Y4AgZn (P4/mmm)

The starting structure is a calculated one from the Alexandria database (agm005933052).

How was it computed?
r2SCAN: meta-GGA DFT (VASP), gave the structure
HSE06: hybrid DFT (VASP), at the r2SCAN geometry
PBEsol: plane-wave DFT (VASP), relaxed for itself
MACE-MPA-0: machine-learned potential, relaxed for itself

Computing times, on virtual CPUs of a shared Intel Xeon server
Method | k-points | One run
r2SCAN (VASP) | 11×11×3 | not given
r2SCAN (GPAW) | 11×11×3 | 2.7 min on 6 CPUs
PBEsol (VASP) | 11×11×3 | not given
SCAN (VASP) | 11×11×3 | not given
OFR2 (VASP) | 11×11×3 | not given
HSE06 (VASP) | 12×12×4 | not given
MACE-MPA-0 | n/a | under 1 s on 1 CPU
One run is the wall time to compute the 6-atom cell from scratch, at fixed geometry with those k-points, plus any analysis of its bands, orbitals and charges, which differs between methods. HSE06 (VASP) takes its exact exchange from every second k-point along each axis.

HSE06 tends to make a metal's bands too wide and its moments too large, so a GGA is often nearer to measurement. The density of states is a broadened average over interpolated bands, and can be 20% or more from the value at the Fermi level itself.

What does the calculation predict?
Property | Method and value
Formation energy (eV/atom) | r2SCAN gives −0.226, PBEsol gives −0.206, MACE-MPA-0 gives −0.215
Volume per atom (Å³) | r2SCAN gives 27.04, PBEsol gives 25.49, MACE-MPA-0 gives 27.12
Bulk modulus (GPa) | MACE-MPA-0 gives 49
Density of states at E_F (states/eV per atom) | r2SCAN gives 1.26, HSE06 gives 0.73, PBEsol gives 1.42

It has no band gap in r2SCAN, and the states at the Fermi level are mainly Y d. It has none in HSE06 either.

What is known of its stability?
At 0 K, MACE-MPA-0 finds no imaginary vibration in a supercell of 24 atoms.

Where are the atoms?
The crystal is tetragonal, P4/mmm (No. 123), with a = 3.578 Å, c = 12.672 Å. Its sites are Zn 1d (1/2, 1/2, 1/2); Y 2g (0, 0, 0.3635), 2h (1/2, 1/2, 0.1447); Ag 1a (0, 0, 0).